Relaxed structures: La4Au3Ge

In La4Au3Ge, every Ge atom was replaced by Ga or Pb. Each began in the structure of La4Au3Ge, and the atoms and the lattice relaxed within its symmetry.

La4Au3Ge (Pmm2), relaxed in mBEEF (VASP):
{"group": "Pmm2", "cell": {"a": 4.192, "b": 4.577, "c": 11.324}, "sites": [["Au", "1a", 0, 0, 0.7202], ["Au", "1b", 0, 0.5, 0.5503], ["Au", "1c", 0.5, 0, 0.2162], ["Ge", "1d", 0.5, 0.5, 0.0547], ["La", "1a", 0, 0, 0.9992], ["La", "1b", 0, 0.5, 0.2681], ["La", "1c", 0.5, 0, 0.5002], ["La", "1d", 0.5, 0.5, 0.775]]}

La4Au3Ge (Pmm2), relaxed in r2SCAN+SOC (our DFT code):
{"group": "Pmm2", "cell": {"a": 4.196, "b": 4.625, "c": 11.409}, "sites": [["Au", "1a", 0, 0, 0.72], ["Au", "1b", 0, 0.5, 0.549], ["Au", "1c", 0.5, 0, 0.2198], ["Ge", "1d", 0.5, 0.5, 0.0518], ["La", "1a", 0, 0, 0.9995], ["La", "1b", 0, 0.5, 0.2682], ["La", "1c", 0.5, 0, 0.5002], ["La", "1d", 0.5, 0.5, 0.7753]]}

La4Au3Ge (Pmm2), relaxed in HSE06 (our DFT code):
{"group": "Pmm2", "cell": {"a": 4.18, "b": 4.682, "c": 11.426}, "sites": [["Au", "1a", 0, 0, 0.7175], ["Au", "1b", 0, 0.5, 0.5516], ["Au", "1c", 0.5, 0, 0.2175], ["Ge", "1d", 0.5, 0.5, 0.0521], ["La", "1a", 0, 0, 0.9999], ["La", "1b", 0, 0.5, 0.2679], ["La", "1c", 0.5, 0, 0.5001], ["La", "1d", 0.5, 0.5, 0.7772]]}

La4Au3Ge (Pmm2), relaxed in WC (SIESTA):
{"group": "Pmm2", "cell": {"a": 4.145, "b": 4.563, "c": 11.283}, "sites": [["Au", "1a", 0, 0, 0.7175], ["Au", "1b", 0, 0.5, 0.5502], ["Au", "1c", 0.5, 0, 0.219], ["Ge", "1d", 0.5, 0.5, 0.0526], ["La", "1a", 0, 0, 0.9966], ["La", "1b", 0, 0.5, 0.2703], ["La", "1c", 0.5, 0, 0.4987], ["La", "1d", 0.5, 0.5, 0.7789]]}

La4Au3Ga (Pmm2), relaxed in mBEEF (VASP):
{"group": "Pmm2", "cell": {"a": 4.051, "b": 4.679, "c": 11.513}, "sites": [["Au", "1a", 0, 0, 0.7201], ["Au", "1b", 0, 0.5, 0.5506], ["Au", "1c", 0.5, 0, 0.2141], ["Ga", "1d", 0.5, 0.5, 0.0554], ["La", "1a", 0, 0, 0.9985], ["La", "1b", 0, 0.5, 0.2717], ["La", "1c", 0.5, 0, 0.5011], ["La", "1d", 0.5, 0.5, 0.7723]]}

La4Au3Ga (Pmm2), relaxed in r2SCAN+SOC (our DFT code):
{"group": "Pmm2", "cell": {"a": 4.125, "b": 4.668, "c": 11.52}, "sites": [["Au", "1a", 0, 0, 0.7204], ["Au", "1b", 0, 0.5, 0.5497], ["Au", "1c", 0.5, 0, 0.2161], ["Ga", "1d", 0.5, 0.5, 0.0562], ["La", "1a", 0, 0, 0.9981], ["La", "1b", 0, 0.5, 0.2711], ["La", "1c", 0.5, 0, 0.4999], ["La", "1d", 0.5, 0.5, 0.7724]]}

La4Au3Pb (Pmm2), relaxed in PBEsol (our DFT code):
{"group": "Pmm2", "cell": {"a": 4.165, "b": 4.711, "c": 11.455}, "sites": [["Au", "1a", 0, 0, 0.7151], ["Au", "1b", 0, 0.5, 0.5523], ["Au", "1c", 0.5, 0, 0.2295], ["La", "1a", 0, 0, 0.9877], ["La", "1b", 0, 0.5, 0.2822], ["La", "1c", 0.5, 0, 0.5003], ["La", "1d", 0.5, 0.5, 0.7629], ["Pb", "1d", 0.5, 0.5, 0.0537]]}

La4Au3Pb (Pmm2), relaxed in mBEEF (VASP):
{"group": "Pmm2", "cell": {"a": 4.223, "b": 4.742, "c": 11.51}, "sites": [["Au", "1a", 0, 0, 0.718], ["Au", "1b", 0, 0.5, 0.5507], ["Au", "1c", 0.5, 0, 0.2297], ["La", "1a", 0, 0, 0.9914], ["La", "1b", 0, 0.5, 0.2806], ["La", "1c", 0.5, 0, 0.501], ["La", "1d", 0.5, 0.5, 0.7586], ["Pb", "1d", 0.5, 0.5, 0.0537]]}

La4Au3Pb (Pmm2), relaxed in r2SCAN+SOC (our DFT code):
{"group": "Pmm2", "cell": {"a": 4.246, "b": 4.754, "c": 11.567}, "sites": [["Au", "1a", 0, 0, 0.7186], ["Au", "1b", 0, 0.5, 0.5502], ["Au", "1c", 0.5, 0, 0.2311], ["La", "1a", 0, 0, 0.9913], ["La", "1b", 0, 0.5, 0.28], ["La", "1c", 0.5, 0, 0.5013], ["La", "1d", 0.5, 0.5, 0.7594], ["Pb", "1d", 0.5, 0.5, 0.0519]]}

La4Au3Pb (Pmm2), relaxed in HSE06 (our DFT code):
{"group": "Pmm2", "cell": {"a": 4.182, "b": 4.827, "c": 11.68}, "sites": [["Au", "1a", 0, 0, 0.7145], ["Au", "1b", 0, 0.5, 0.5534], ["Au", "1c", 0.5, 0, 0.2276], ["La", "1a", 0, 0, 0.9913], ["La", "1b", 0, 0.5, 0.2818], ["La", "1c", 0.5, 0, 0.5007], ["La", "1d", 0.5, 0.5, 0.7622], ["Pb", "1d", 0.5, 0.5, 0.0523]]}

La4Au3Pb (Pmm2), relaxed in WC (SIESTA):
{"group": "Pmm2", "cell": {"a": 4.173, "b": 4.688, "c": 11.507}, "sites": [["Au", "1a", 0, 0, 0.7156], ["Au", "1b", 0, 0.5, 0.552], ["Au", "1c", 0.5, 0, 0.2298], ["La", "1a", 0, 0, 0.9874], ["La", "1b", 0, 0.5, 0.2825], ["La", "1c", 0.5, 0, 0.4998], ["La", "1d", 0.5, 0.5, 0.7638], ["Pb", "1d", 0.5, 0.5, 0.053]]}

La4Au3Pb (Pmm2), held on the lattice of La4Au3Ge, relaxed in r2SCAN (our DFT code):
{"group": "Pmm2", "cell": {"a": 4.188, "b": 4.656, "c": 11.42}, "sites": [["Au", "1a", 0, 0, 0.7182], ["Au", "1b", 0, 0.5, 0.5501], ["Au", "1c", 0.5, 0, 0.2298], ["La", "1a", 0, 0, 0.9889], ["La", "1b", 0, 0.5, 0.2805], ["La", "1c", 0.5, 0, 0.5002], ["La", "1d", 0.5, 0.5, 0.763], ["Pb", "1d", 0.5, 0.5, 0.0531]]}

La4Au3Pb (Pmm2), held on the lattice of La4Au3Ge, relaxed in PBEsol (our DFT code):
{"group": "Pmm2", "cell": {"a": 4.14, "b": 4.565, "c": 11.257}, "sites": [["Au", "1a", 0, 0, 0.7149], ["Au", "1b", 0, 0.5, 0.5522], ["Au", "1c", 0.5, 0, 0.2284], ["La", "1a", 0, 0, 0.9856], ["La", "1b", 0, 0.5, 0.2829], ["La", "1c", 0.5, 0, 0.4986], ["La", "1d", 0.5, 0.5, 0.7661], ["Pb", "1d", 0.5, 0.5, 0.0551]]}

La4Au3Pb (Pmm2), held on the lattice of La4Au3Ge, relaxed in mBEEF (VASP):
{"group": "Pmm2", "cell": {"a": 4.194, "b": 4.574, "c": 11.323}, "sites": [["Au", "1a", 0, 0, 0.7166], ["Au", "1b", 0, 0.5, 0.5515], ["Au", "1c", 0.5, 0, 0.2285], ["La", "1a", 0, 0, 0.987], ["La", "1b", 0, 0.5, 0.2812], ["La", "1c", 0.5, 0, 0.4994], ["La", "1d", 0.5, 0.5, 0.7639], ["Pb", "1d", 0.5, 0.5, 0.0556]]}

La4Au3Pb (Pmm2), held on the lattice of La4Au3Ge, relaxed in r2SCAN+SOC (our DFT code):
{"group": "Pmm2", "cell": {"a": 4.197, "b": 4.624, "c": 11.41}, "sites": [["Au", "1a", 0, 0, 0.7181], ["Au", "1b", 0, 0.5, 0.5506], ["Au", "1c", 0.5, 0, 0.2297], ["La", "1a", 0, 0, 0.989], ["La", "1b", 0, 0.5, 0.2807], ["La", "1c", 0.5, 0, 0.4998], ["La", "1d", 0.5, 0.5, 0.7627], ["Pb", "1d", 0.5, 0.5, 0.0533]]}
